Relaxed structures: Si5C7

One point defect at a time was put into Si5C7: C vacancy (site 5 of 7); C vacancy (site 6 of 7); Si vacancy (site 4 of 5). The perfect cell has 24 atoms. Its lattice was held, and the atoms relaxed.

Si5C7 (Pm), relaxed in r2SCAN:
{"group": "Pm", "cell": {"a": 5.305, "b": 3.014, "c": 7.485, "beta": 90.41}, "sites": [["C", "1a", 0.3476, 0, 0.6044], ["C", "1a", 0.6505, 0, 0.6948], ["C", "1a", 0.6812, 0, 0.9165], ["C", "1a", 0.9675, 0, 0.9894], ["C", "1a", 0.9968, 0, 0.2135], ["C", "1b", 0.1928, 0.5, 0.6642], ["C", "1b", 0.4992, 0.5, 0.2544], ["Si", "1a", 0.3333, 0, 0.3341], ["Si", "1b", 0.1367, 0.5, 0.9086], ["Si", "1b", 0.5224, 0.5, 0.0078], ["Si", "1b", 0.8342, 0.5, 0.6059], ["Si", "1b", 0.8377, 0.5, 0.3065]]}

Si5C7 (Pm), relaxed in PBEsol:
{"group": "Pm", "cell": {"a": 5.293, "b": 3.004, "c": 7.466, "beta": 90.72}, "sites": [["C", "1a", 0.3507, 0, 0.6065], ["C", "1a", 0.6487, 0, 0.6958], ["C", "1a", 0.6804, 0, 0.9147], ["C", "1a", 0.9634, 0, 0.9889], ["C", "1a", 0.9958, 0, 0.2094], ["C", "1b", 0.199, 0.5, 0.6639], ["C", "1b", 0.4985, 0.5, 0.2559], ["Si", "1a", 0.3314, 0, 0.3353], ["Si", "1b", 0.1349, 0.5, 0.9084], ["Si", "1b", 0.5214, 0.5, 0.0089], ["Si", "1b", 0.8372, 0.5, 0.6066], ["Si", "1b", 0.8386, 0.5, 0.3059]]}

Si5C7 (Pm), relaxed in r2SCAN+D4:
{"group": "Pm", "cell": {"a": 5.295, "b": 3.009, "c": 7.47, "beta": 90.41}, "sites": [["C", "1a", 0.3475, 0, 0.604], ["C", "1a", 0.6507, 0, 0.6948], ["C", "1a", 0.6813, 0, 0.9165], ["C", "1a", 0.9676, 0, 0.9894], ["C", "1a", 0.9971, 0, 0.2137], ["C", "1b", 0.1923, 0.5, 0.6642], ["C", "1b", 0.4992, 0.5, 0.2544], ["Si", "1a", 0.3333, 0, 0.334], ["Si", "1b", 0.1367, 0.5, 0.9086], ["Si", "1b", 0.5225, 0.5, 0.0078], ["Si", "1b", 0.8341, 0.5, 0.6059], ["Si", "1b", 0.8377, 0.5, 0.3065]]}

A neutral C vacancy (site 5 of 7) in Si5C7 (Pm), 24-atom cell, relaxed in r2SCAN (doubtful: the result may have an error that comes from the set-up or the analysis):
23
Lattice="0 -6.0271 0 5.3048 -3.0135 -0.019 -0.0269 3.0135 7.4854" pbc="T T T"
C 0.164 -3.014 0.075
C 1.67 -3.014 0.62
Si 4.557 -7.528 0.65
Si 4.557 -4.526 0.65
C 1.856 -3.014 2.246
C 4.353 -4.412 2.487
C 4.353 -1.615 2.487
C 2.053 -6.027 2.613
Si 0.96 -4.547 2.929
C 3.549 -3.014 2.938
Si 0.96 -1.48 2.929
C 3.511 -6.027 3.018
Si 3.518 -3.014 4.973
Si 3.487 0 4.988
Si 0.816 -1.515 5.163
Si 0.816 1.515 5.163
C 2.611 -4.501 5.591
C 2.611 -1.527 5.591
C 5.216 -6.027 5.792
C -0.013 0 5.877
C 5.184 -6.027 7.299
Si 2.428 -4.38 7.444
Si 2.428 -1.647 7.444

A neutral C vacancy (site 5 of 7) in Si5C7 (Pm), 24-atom cell, relaxed in PBEsol (doubtful: the result may have an error that comes from the set-up or the analysis):
23
Lattice="0 -6.0075 0 5.293 -3.0037 -0.0333 -0.047 3.0037 7.4661" pbc="T T T"
C 0.186 -3.004 0.076
Si 4.548 -7.501 0.634
Si 4.548 -4.514 0.634
C 1.675 -3.004 0.628
C 1.871 -3.004 2.236
C 4.311 -4.417 2.475
C 4.311 -1.591 2.475
C 2.045 -6.007 2.568
Si 0.944 -4.534 2.909
C 3.505 -3.004 2.905
Si 0.944 -1.473 2.909
C 3.504 -6.007 2.977
Si 3.502 -3.004 4.948
Si 3.466 0 4.962
Si 0.799 -1.507 5.147
Si 0.799 1.507 5.147
C 2.593 -4.485 5.572
C 2.593 -1.522 5.572
C 5.193 -6.007 5.77
C -0.022 0 5.89
C 5.18 -6.007 7.269
Si 2.385 -4.336 7.432
Si 2.385 -1.671 7.432

A neutral C vacancy (site 5 of 7) in Si5C7 (Pm), 24-atom cell, relaxed in r2SCAN+D4 (doubtful: the result may have an error that comes from the set-up or the analysis):
23
Lattice="0 -6.017 0 5.2949 -3.0085 -0.0191 -0.0271 3.0085 7.4699" pbc="T T T"
C 0.158 -3.009 0.076
Si 4.548 -7.519 0.648
Si 4.548 -4.515 0.648
C 1.661 -3.009 0.619
C 1.837 -3.009 2.236
C 4.352 -4.386 2.48
C 4.352 -1.631 2.48
C 2.053 -6.017 2.596
Si 0.959 -4.543 2.921
C 3.56 -3.009 2.939
Si 0.959 -1.474 2.921
C 3.498 -6.017 3.018
Si 3.512 -3.009 4.967
Si 3.479 0 4.979
Si 0.814 -1.512 5.15
Si 0.814 1.512 5.15
C 2.604 -4.492 5.582
C 2.604 -1.525 5.582
C 5.206 -6.017 5.773
C -0.015 0 5.866
C 5.187 -6.017 7.28
Si 2.417 -4.372 7.434
Si 2.417 -1.645 7.434

A neutral C vacancy (site 6 of 7) in Si5C7 (Pm), 24-atom cell, relaxed in r2SCAN:
23
Lattice="0 -6.0271 0 5.3048 -3.0135 -0.019 -0.0269 3.0135 7.4854" pbc="T T T"
C 0.179 -3.014 0.047
C 0.001 0 0.042
C 1.438 -6.027 0.58
C 1.708 -3.014 0.596
Si 4.507 -7.481 0.652
Si 4.507 -4.573 0.652
C 1.883 -3.014 2.207
C 4.295 -4.573 2.486
C 4.295 -1.454 2.486
Si 0.834 -4.491 2.918
C 3.44 -3.014 2.936
Si 0.834 -1.537 2.918
C 4.046 -6.027 3.183
Si 3.606 -6.027 5.031
Si 3.512 -3.014 4.97
Si 0.855 -1.518 5.18
Si 0.855 1.518 5.18
C 2.645 -4.525 5.57
C 2.645 -1.502 5.57
C 0.002 0 5.846
C 5.28 -6.027 5.915
Si 2.418 -1.583 7.447
Si 2.418 1.583 7.447

A neutral C vacancy (site 6 of 7) in Si5C7 (Pm), 24-atom cell, relaxed in PBEsol:
23
Lattice="0 -6.0075 0 5.293 -3.0037 -0.0333 -0.047 3.0037 7.4661" pbc="T T T"
C 0.209 -3.004 0.043
C 5.28 -3.004 0.011
Si 4.494 -7.444 0.642
C 1.406 -6.007 0.611
Si 4.494 -4.571 0.642
C 1.714 -3.004 0.599
C 1.89 -3.004 2.189
C 4.262 -4.559 2.479
C 4.262 -1.449 2.479
Si 0.844 -4.515 2.882
C 3.424 -3.004 2.905
Si 0.844 -1.493 2.882
C 4.016 -6.007 3.157
Si 3.501 -3.004 4.941
Si 3.584 -6.007 5.007
Si 0.831 -1.518 5.156
Si 0.831 1.518 5.156
C 2.624 -4.507 5.545
C 2.624 -1.5 5.545
C 5.25 -6.007 5.907
C -0.006 0 5.855
Si 2.387 -1.591 7.417
Si 2.387 1.591 7.417

A neutral C vacancy (site 6 of 7) in Si5C7 (Pm), 24-atom cell, relaxed in r2SCAN+D4:
23
Lattice="0 -6.017 0 5.2949 -3.0085 -0.0191 -0.0271 3.0085 7.4699" pbc="T T T"
C 0.179 -3.009 0.043
C 5.292 -3.009 0.027
C 1.432 -6.017 0.584
C 1.705 -3.009 0.595
Si 4.498 -7.465 0.652
Si 4.498 -4.569 0.652
C 1.88 -3.009 2.207
C 4.294 -7.451 2.483
C 4.294 -4.583 2.483
Si 0.849 -4.506 2.904
C 3.426 -3.009 2.934
Si 0.849 -1.511 2.904
C 4.023 -6.017 3.174
Si 3.596 -6.017 5.022
Si 3.504 -3.009 4.959
Si 0.851 -1.516 5.165
Si 0.851 1.516 5.165
C 2.638 -4.516 5.56
C 2.638 -1.501 5.56
C 0 0 5.829
C 5.268 -6.017 5.902
Si 2.412 -1.58 7.433
Si 2.412 1.58 7.433

A neutral Si vacancy (site 4 of 5) in Si5C7 (Pm), 24-atom cell, relaxed in r2SCAN (doubtful: the result may have an error that comes from the set-up or the analysis):
23
Lattice="0 -6.0271 0 5.3048 -3.0135 -0.019 -0.0269 3.0135 7.4854" pbc="T T T"
Si 2.537 -4.52 0.027
C 0.22 -6.05 0.123
C 0.22 -2.991 0.123
C 1.767 -6.113 0.63
C 1.767 -2.928 0.63
Si 4.597 -4.52 0.688
Si 4.724 -7.534 0.815
C 2.108 -2.401 2.116
C 2.108 -0.613 2.116
C 4.216 -4.52 2.513
C 4.433 -1.507 2.74
C 3.476 -6.205 2.977
C 3.476 -2.836 2.977
Si 0.719 -1.507 3.034
Si 3.404 -2.991 4.947
Si 3.404 -0.022 4.947
Si 0.614 1.507 5.015
Si 0.754 -1.507 5.246
C 2.462 -4.52 5.38
C 2.535 -1.507 5.647
C 5.196 -6.031 5.855
C 5.196 -3.01 5.855
Si 2.606 -4.52 7.285

A neutral Si vacancy (site 4 of 5) in Si5C7 (Pm), 24-atom cell, relaxed in PBEsol (doubtful: the result may have an error that comes from the set-up or the analysis):
23
Lattice="0 -6.0075 0 5.293 -3.0037 -0.0333 -0.047 3.0037 7.4661" pbc="T T T"
Si 2.529 -4.506 0.02
C 0.229 -6.031 0.114
C 0.229 -2.98 0.114
C 1.759 -6.098 0.627
C 1.759 -2.913 0.627
Si 4.589 -4.506 0.677
Si 4.721 -7.509 0.813
C 2.115 -2.379 2.091
C 2.115 -0.625 2.091
C 4.172 -4.506 2.503
C 4.419 -1.502 2.743
C 3.46 -6.177 2.949
C 3.46 -2.834 2.949
Si 0.7 -1.502 3.024
Si 3.387 -2.983 4.923
Si 3.387 -0.02 4.923
Si 0.574 1.502 4.982
Si 0.731 -1.502 5.239
C 2.426 -4.506 5.338
C 2.516 -1.502 5.622
C 5.169 -6.012 5.862
C 5.169 -2.999 5.862
Si 2.587 -4.506 7.24

A neutral Si vacancy (site 4 of 5) in Si5C7 (Pm), 24-atom cell, relaxed in r2SCAN+D4 (doubtful: the result may have an error that comes from the set-up or the analysis):
23
Lattice="0 -6.017 0 5.2949 -3.0085 -0.0191 -0.0271 3.0085 7.4699" pbc="T T T"
Si 2.533 -4.513 0.029
C 0.221 -6.04 0.125
C 0.221 -2.986 0.125
C 1.765 -6.102 0.63
C 1.765 -2.924 0.63
Si 4.59 -4.513 0.686
Si 4.717 -7.521 0.814
C 2.106 -2.398 2.112
C 2.106 -0.61 2.112
C 4.212 -4.513 2.508
C 4.431 -1.504 2.74
C 3.47 -6.198 2.973
C 3.47 -2.827 2.973
Si 0.72 -1.504 3.028
Si 3.394 -2.987 4.936
Si 3.394 -0.022 4.936
Si 0.607 1.504 4.994
Si 0.75 -1.504 5.235
C 2.452 -4.513 5.365
C 2.528 -1.504 5.637
C 5.182 -6.021 5.837
C 5.182 -3.004 5.837
Si 2.601 -4.513 7.268
